Relaxed structures: TiSi2

In TiSi2, one Ti atom in 12 was replaced by Mn, Nb or Ta. All runs used one cell of 36 atoms, in which the atoms and the lattice relaxed.

Mn substituting for Ti in TiSi2 (Fddd), 1 in 12, relaxed in PBE (VASP):
{"group": "C222", "cell": {"a": 8.534, "b": 14.31, "c": 8.215}, "sites": [["Mn", "2c", 0, 0.5, 0.5], ["Si", "4i", 0, 0, 0.3386], ["Si", "4j", 0, 0.5, 0.1702], ["Si", "4k", 0.25, 0.25, 0.0846], ["Si", "4k", 0.25, 0.25, 0.4132], ["Si", "8l", 0.0013, 0.3336, 0.3368], ["Si", "8l", 0.0015, 0.1672, 0.8381], ["Si", "8l", 0.2428, 0.4184, 0.587], ["Si", "8l", 0.249, 0.083, 0.9103], ["Ti", "2a", 0, 0, 0], ["Ti", "4g", 0, 0.3342, 0], ["Ti", "4h", 0, 0.1663, 0.5], ["Ti", "4k", 0.25, 0.25, 0.7456], ["Ti", "8l", 0.2489, 0.0836, 0.248]]}

Nb substituting for Ti in TiSi2 (Fddd), 1 in 12, relaxed in PBE (VASP):
{"group": "C222", "cell": {"a": 8.57, "b": 14.437, "c": 8.272}, "sites": [["Nb", "2c", 0, 0.5, 0.5], ["Si", "4i", 0, 0, 0.3368], ["Si", "4j", 0, 0.5, 0.1622], ["Si", "4k", 0.25, 0.25, 0.0872], ["Si", "4k", 0.25, 0.25, 0.4138], ["Si", "8l", 0, 0.1664, 0.1621], ["Si", "8l", 0.0002, 0.3321, 0.336], ["Si", "8l", 0.2482, 0.0847, 0.5902], ["Si", "8l", 0.2497, 0.0833, 0.9132], ["Ti", "2a", 0, 0, 0], ["Ti", "4g", 0, 0.3334, 0], ["Ti", "4h", 0, 0.1667, 0.5], ["Ti", "4k", 0.25, 0.25, 0.7509], ["Ti", "8l", 0.2499, 0.4168, 0.2501]]}
